Relaxed structures: TiRh2Ge2

Biaxial strain was applied to TiRh2Ge2 in the (001) plane. Positive strain is tensile. Indices refer to the conventional cell of the ordered crystal (I4/mmm). The atoms and the rest of the lattice relaxed, so that the only stress is the imposed one.

TiRh2Ge2 (I4/mmm), relaxed in PBEsol:
{"group": "I4/mmm", "cell": {"a": 3.924, "c": 10.178}, "sites": [["Ge", "4e", 0, 0, 0.3847], ["Rh", "4d", 0, 0.5, 0.25], ["Ti", "2a", 0, 0, 0]]}

TiRh2Ge2 (I4/mmm), relaxed in HSE06:
{"group": "I4/mmm", "cell": {"a": 3.928, "c": 10.173}, "sites": [["Ge", "4e", 0, 0, 0.384], ["Rh", "4d", 0, 0.5, 0.25], ["Ti", "2a", 0, 0, 0]]}

TiRh2Ge2 (I4/mmm), +1% biaxial strain in the (001) plane, relaxed in r2SCAN:
{"group": "I4/mmm", "cell": {"a": 3.986, "c": 10.109}, "sites": [["Ge", "4e", 0, 0, 0.3834], ["Rh", "4d", 0, 0.5, 0.25], ["Ti", "2a", 0, 0, 0]]}

TiRh2Ge2 (I4/mmm), +1% biaxial strain in the (001) plane, relaxed in PBEsol:
{"group": "Fmmm", "cell": {"a": 5.605, "b": 5.605, "c": 10.09}, "sites": [["Ge", "8i", 0, 0, 0.3838], ["Rh", "8f", 0.25, 0.25, 0.25], ["Ti", "4a", 0, 0, 0]]}

TiRh2Ge2 (I4/mmm), +1% biaxial strain in the (001) plane, relaxed in HSE06:
{"group": "I4/mmm", "cell": {"a": 3.968, "c": 10.088}, "sites": [["Ge", "4e", 0, 0, 0.383], ["Rh", "4d", 0, 0.5, 0.25], ["Ti", "2a", 0, 0, 0]]}

TiRh2Ge2 (I4/mmm), +2% biaxial strain in the (001) plane, relaxed in r2SCAN:
{"group": "I4/mmm", "cell": {"a": 4.025, "c": 10.023}, "sites": [["Ge", "4e", 0, 0, 0.3825], ["Rh", "4d", 0, 0.5, 0.25], ["Ti", "2a", 0, 0, 0]]}

TiRh2Ge2 (I4/mmm), +2% biaxial strain in the (001) plane, relaxed in PBEsol:
{"group": "Fmmm", "cell": {"a": 5.66, "b": 5.661, "c": 10.004}, "sites": [["Ge", "8i", 0, 0, 0.3828], ["Rh", "8f", 0.25, 0.25, 0.25], ["Ti", "4a", 0, 0, 0]]}

TiRh2Ge2 (I4/mmm), +2% biaxial strain in the (001) plane, relaxed in HSE06:
{"group": "I4/mmm", "cell": {"a": 4.007, "c": 10.004}, "sites": [["Ge", "4e", 0, 0, 0.382], ["Rh", "4d", 0, 0.5, 0.25], ["Ti", "2a", 0, 0, 0]]}

TiRh2Ge2 (I4/mmm), +3% biaxial strain in the (001) plane, relaxed in r2SCAN:
{"group": "I4/mmm", "cell": {"a": 4.065, "c": 9.935}, "sites": [["Ge", "4e", 0, 0, 0.3814], ["Rh", "4d", 0, 0.5, 0.25], ["Ti", "2a", 0, 0, 0]]}

TiRh2Ge2 (I4/mmm), +3% biaxial strain in the (001) plane, relaxed in PBEsol:
{"group": "Fmmm", "cell": {"a": 5.715, "b": 5.716, "c": 9.915}, "sites": [["Ge", "8i", 0, 0, 0.3817], ["Rh", "8f", 0.25, 0.25, 0.25], ["Ti", "4a", 0, 0, 0]]}

TiRh2Ge2 (I4/mmm), +3% biaxial strain in the (001) plane, relaxed in HSE06:
{"group": "I4/mmm", "cell": {"a": 4.046, "c": 9.92}, "sites": [["Ge", "4e", 0, 0, 0.381], ["Rh", "4d", 0, 0.5, 0.25], ["Ti", "2a", 0, 0, 0]]}

TiRh2Ge2 (I4/mmm), +3% biaxial strain in the (001) plane, other dimensions held, relaxed in r2SCAN:
{"group": "I4/mmm", "cell": {"a": 4.065, "c": 10.195}, "sites": [["Ge", "4e", 0, 0, 0.3817], ["Rh", "4d", 0, 0.5, 0.25], ["Ti", "2a", 0, 0, 0]]}

TiRh2Ge2 (I4/mmm), +3% biaxial strain in the (001) plane, other dimensions held, relaxed in PBEsol:
{"group": "Fmmm", "cell": {"a": 5.715, "b": 5.716, "c": 10.178}, "sites": [["Ge", "8i", 0, 0, 0.382], ["Rh", "8f", 0.25, 0.25, 0.25], ["Ti", "4a", 0, 0, 0]]}

TiRh2Ge2 (I4/mmm), +3% biaxial strain in the (001) plane, other dimensions held, relaxed in HSE06:
{"group": "I4/mmm", "cell": {"a": 4.046, "c": 10.177}, "sites": [["Ge", "4e", 0, 0, 0.3812], ["Rh", "4d", 0, 0.5, 0.25], ["Ti", "2a", 0, 0, 0]]}
